Relaxed structures: MoSSe

Hydrostatic pressure was applied to MoSSe. The atoms and the lattice relaxed at each pressure.

MoSSe (P-6m2), at 1 GPa, relaxed in PBE+D3(BJ) (GPAW):
{"group": "P-6m2", "cell": {"a": 3.199, "c": 12.237}, "sites": [["Mo", "1d", "1/3", "2/3", 0.5], ["Mo", "1e", "2/3", "1/3", 0], ["S", "2i", "2/3", "1/3", 0.3735], ["Se", "2h", "1/3", "2/3", 0.1389]]}

MoSSe (P-6m2), at 2 GPa, relaxed in PBE+D3(BJ) (GPAW):
{"group": "P-6m2", "cell": {"a": 3.189, "c": 12.119}, "sites": [["Mo", "1d", "1/3", "2/3", 0.5], ["Mo", "1e", "2/3", "1/3", 0], ["S", "2i", "2/3", "1/3", 0.3722], ["Se", "2h", "1/3", "2/3", 0.1403]]}

MoSSe (P-6m2), at 3 GPa, relaxed in PBE+D3(BJ) (GPAW):
{"group": "P-6m2", "cell": {"a": 3.18, "c": 12.023}, "sites": [["Mo", "1d", "1/3", "2/3", 0.5], ["Mo", "1e", "2/3", "1/3", 0], ["S", "2i", "2/3", "1/3", 0.3711], ["Se", "2h", "1/3", "2/3", 0.1415]]}
